Relaxed structures: SnS2

In SnS2, one S atom in 18 was replaced by P, Se or Bi. All runs used one cell of 27 atoms, in which the atoms and the lattice relaxed.

P substituting for S in SnS2 (P-3m1), 1 in 18, relaxed in PBE+D3(BJ) (GPAW):
{"group": "R3m", "cell": {"a": 11.076, "c": 16.662}, "sites": [["P", "3a", 0, 0, 0.9847], ["S", "3a", 0, 0, 0.3067], ["S", "3a", 0, 0, 0.6414], ["S", "9b", 0.221, 0.4419, 0.7998], ["S", "9b", 0.221, 0.1105, 0.8025], ["S", "9b", 0.2216, 0.1108, 0.4658], ["S", "18c", 0.0058, 0.3342, 0.3097], ["Sn", "9b", 0.1102, 0.2204, 0.8945], ["Sn", "9b", 0.1107, 0.5554, 0.8863], ["Sn", "9b", 0.1111, 0.2222, 0.554]]}

Se substituting for S in SnS2 (P-3m1), 1 in 18, relaxed in PBE+D3(BJ) (GPAW):
{"group": "R3m", "cell": {"a": 11.018, "c": 17.423}, "sites": [["S", "3a", 0, 0, 0.3059], ["S", "3a", 0, 0, 0.6394], ["S", "9b", 0.2216, 0.1108, 0.8043], ["S", "9b", 0.2219, 0.4437, 0.8039], ["S", "9b", 0.2222, 0.1111, 0.4701], ["S", "18c", 0.0017, 0.3336, 0.3065], ["Se", "3a", 0, 0, 0.9829], ["Sn", "9b", 0.1096, 0.5548, 0.5557], ["Sn", "9b", 0.1105, 0.5553, 0.8885], ["Sn", "9b", 0.1111, 0.2222, 0.5549]]}

Bi substituting for S in SnS2 (P-3m1), 1 in 18, relaxed in PBE+D3(BJ) (GPAW):
{"group": "R3m", "cell": {"a": 11.063, "c": 17.568}, "sites": [["Bi", "3a", 0, 0, 0.0096], ["S", "3a", 0, 0, 0.3038], ["S", "3a", 0, 0, 0.636], ["S", "9b", 0.2207, 0.4415, 0.8053], ["S", "9b", 0.2209, 0.4417, 0.4679], ["S", "9b", 0.2216, 0.4433, 0.136], ["S", "18c", 0.0046, 0.3356, 0.3054], ["Sn", "9b", 0.1077, 0.5538, 0.8896], ["Sn", "9b", 0.1095, 0.2189, 0.8875], ["Sn", "9b", 0.111, 0.5555, 0.2197]]}
